Relaxed structures: LaZn4

Films of LaZn4 with (110) faces were cut to different thicknesses. Each has the bulk's composition, and bare surfaces. The in-plane lattice was held at the bulk's, and all atoms relaxed.

The (110) surface of LaZn4 (Cmcm), 5.3 Å film, relaxed in r2SCAN:
10
Lattice="6.0062 0 0 0 6.0034 0 0 0 17.182" pbc="T T F"
La 1.502 2.837 7.109
Zn 4.505 1.626 7.447
Zn 4.505 4.055 7.445
Zn 0.287 5.839 7.443
Zn 2.716 5.839 7.443
Zn 1.502 1.055 9.735
Zn 3.29 2.845 9.739
Zn 5.72 2.845 9.739
Zn 1.502 4.629 9.737
La 4.505 5.847 10.073

The (110) surface of LaZn4 (Cmcm), 5.3 Å film, relaxed in PBEsol:
10
Lattice="5.9466 0 0 0 5.9391 0 0 0 17.182" pbc="T T F"
La 1.487 2.811 7.133
Zn 4.46 4.014 7.449
Zn 4.46 1.608 7.451
Zn 0.284 5.78 7.457
Zn 2.689 5.78 7.457
Zn 1.487 1.044 9.731
Zn 3.257 2.811 9.725
Zn 5.663 2.811 9.725
Zn 1.487 4.577 9.733
La 4.46 5.781 10.049

The (110) surface of LaZn4 (Cmcm), 10.6 Å film, relaxed in r2SCAN:
20
Lattice="6.0062 0 0 0 6.0034 0 0 0 22.4959" pbc="T T F"
Zn 4.505 0.758 6.942
La 1.502 2.033 7.189
Zn 0.18 4.977 7.376
Zn 2.823 4.977 7.376
Zn 4.505 3.135 7.612
Zn 1.502 5.691 9.415
Zn 3.025 3.641 9.664
Zn 5.985 3.641 9.664
La 4.505 0.723 10.102
Zn 1.502 1.788 10.702
Zn 4.505 3.573 11.794
La 1.502 4.639 12.394
Zn 0.021 1.721 12.832
Zn 2.982 1.721 12.832
Zn 4.505 5.674 13.08
Zn 1.502 2.227 14.884
Zn 3.183 0.385 15.12
Zn 5.826 0.385 15.12
La 4.505 3.328 15.306
Zn 1.502 4.604 15.554

The (110) surface of LaZn4 (Cmcm), 10.6 Å film, relaxed in PBEsol:
20
Lattice="5.9466 0 0 0 5.9391 0 0 0 22.4959" pbc="T T F"
Zn 4.46 0.766 6.972
La 1.487 2.022 7.257
Zn 0.187 4.936 7.393
Zn 2.787 4.936 7.393
Zn 4.46 3.114 7.633
Zn 1.487 5.637 9.443
Zn 3.013 3.617 9.681
Zn 5.907 3.617 9.681
La 4.46 0.731 10.11
Zn 1.487 1.79 10.692
Zn 4.46 3.514 11.803
La 1.487 4.573 12.386
Zn 0.04 1.687 12.815
Zn 2.934 1.687 12.815
Zn 4.46 5.606 13.053
Zn 1.487 2.19 14.862
Zn 3.16 0.369 15.103
Zn 5.76 0.369 15.103
La 4.46 3.282 15.239
Zn 1.487 4.538 15.523

The (110) surface of LaZn4 (Cmcm), 15.9 Å film, relaxed in r2SCAN:
30
Lattice="6.0062 0 0 0 6.0034 0 0 0 27.8098" pbc="T T F"
Zn 4.505 0.755 6.914
La 1.502 2.024 7.119
Zn 0.198 4.983 7.341
Zn 2.805 4.983 7.341
Zn 4.505 3.147 7.617
Zn 1.502 5.678 9.409
Zn 3.01 3.615 9.651
Zn 5.999 3.615 9.651
La 4.505 0.676 10.039
Zn 1.502 1.781 10.677
Zn 4.505 3.62 11.77
La 1.502 4.7 12.473
Zn 0 1.729 12.761
Zn 3.004 1.729 12.761
Zn 4.505 5.717 13.106
Zn 1.502 2.325 14.704
Zn 0 0.31 15.049
Zn 3.003 0.31 15.049
La 4.505 3.342 15.336
Zn 1.502 4.423 16.04
Zn 4.505 0.258 17.133
La 1.502 1.363 17.771
Zn 0.007 4.427 18.159
Zn 2.996 4.427 18.159
Zn 4.505 2.364 18.401
Zn 1.502 4.896 20.193
Zn 3.201 3.059 20.468
Zn 5.808 3.059 20.468
La 4.505 0.015 20.691
Zn 1.502 1.284 20.896

The (110) surface of LaZn4 (Cmcm), 15.9 Å film, relaxed in PBEsol:
30
Lattice="5.9466 0 0 0 5.9391 0 0 0 27.8098" pbc="T T F"
Zn 4.46 0.766 6.968
La 1.487 2.014 7.202
Zn 0.201 4.941 7.383
Zn 2.773 4.941 7.383
Zn 4.46 3.122 7.663
Zn 1.487 5.633 9.451
Zn 2.985 3.586 9.686
Zn 5.935 3.586 9.686
La 4.46 0.681 10.071
Zn 1.487 1.776 10.709
Zn 4.46 3.577 11.786
La 1.487 4.649 12.48
Zn 2.975 1.712 12.773
Zn 5.945 1.712 12.773
Zn 4.46 5.642 13.106
Zn 1.487 2.314 14.704
Zn 0.002 0.305 15.037
Zn 2.972 0.305 15.037
La 4.46 3.307 15.33
Zn 1.487 4.38 16.024
Zn 4.46 0.241 17.1
La 1.487 1.337 17.738
Zn 0.012 4.37 18.123
Zn 2.961 4.37 18.123
Zn 4.46 2.323 18.358
Zn 1.487 4.834 20.146
Zn 3.174 3.016 20.427
Zn 5.746 3.016 20.427
La 4.46 0.004 20.608
Zn 1.487 1.252 20.842

The (110) surface of LaZn4 (Cmcm), 21.3 Å film, relaxed in r2SCAN:
40
Lattice="6.0062 0 0 0 6.0034 0 0 0 33.1237" pbc="T T F"
Zn 4.505 0.784 6.892
La 1.502 2.057 7.107
Zn 0.191 5.011 7.32
Zn 2.812 5.011 7.32
Zn 4.505 3.172 7.576
Zn 1.502 5.699 9.385
Zn 3.023 3.646 9.624
Zn 5.987 3.646 9.624
La 4.505 0.709 10.038
Zn 1.502 1.808 10.635
Zn 4.505 3.622 11.766
La 1.502 4.677 12.417
Zn 0.018 1.727 12.744
Zn 2.985 1.727 12.744
Zn 4.505 5.731 13.11
Zn 1.502 2.331 14.709
Zn 0.029 0.301 15.035
Zn 2.974 0.301 15.035
La 4.505 3.329 15.281
Zn 1.502 4.432 16.014
Zn 4.505 0.288 17.11
La 1.502 1.391 17.843
Zn 3.032 4.419 18.088
Zn 5.977 4.419 18.088
Zn 4.505 2.389 18.415
Zn 1.502 4.993 20.014
Zn 3.021 2.993 20.38
Zn 5.988 2.993 20.38
La 4.505 0.043 20.706
Zn 1.502 1.098 21.358
Zn 4.505 2.911 22.489
La 1.502 4.011 23.085
Zn 0.019 1.074 23.5
Zn 2.984 1.074 23.5
Zn 4.505 5.025 23.739
Zn 1.502 1.548 25.548
Zn 3.194 5.712 25.803
Zn 5.815 5.712 25.803
La 4.505 2.663 26.017
Zn 1.502 3.936 26.232

The (110) surface of LaZn4 (Cmcm), 21.3 Å film, relaxed in PBEsol:
40
Lattice="5.9466 0 0 0 5.9391 0 0 0 33.1237" pbc="T T F"
Zn 4.46 0.786 6.971
La 1.487 2.041 7.212
Zn 0.197 4.962 7.383
Zn 2.777 4.962 7.383
Zn 4.46 3.142 7.647
Zn 1.487 5.65 9.45
Zn 3 3.614 9.684
Zn 5.92 3.614 9.684
La 4.46 0.712 10.092
Zn 1.487 1.802 10.687
Zn 4.46 3.577 11.808
La 1.487 4.626 12.451
Zn 0.018 1.709 12.776
Zn 2.956 1.709 12.776
Zn 4.46 5.656 13.129
Zn 1.487 2.319 14.73
Zn 0.028 0.297 15.045
Zn 2.946 0.297 15.045
La 4.46 3.297 15.296
Zn 1.487 4.388 16.026
Zn 4.46 0.282 17.098
La 1.487 1.372 17.827
Zn 3.001 4.372 18.079
Zn 5.919 4.372 18.079
Zn 4.46 2.35 18.394
Zn 1.487 4.953 19.994
Zn 2.991 2.96 20.348
Zn 5.929 2.96 20.348
La 4.46 0.044 20.673
Zn 1.487 1.092 21.316
Zn 4.46 2.867 22.437
La 1.487 3.958 23.032
Zn 0.027 1.055 23.44
Zn 2.947 1.055 23.44
Zn 4.46 4.959 23.673
Zn 1.487 1.527 25.476
Zn 3.17 5.647 25.741
Zn 5.75 5.647 25.741
La 4.46 2.629 25.911
Zn 1.487 3.884 26.153
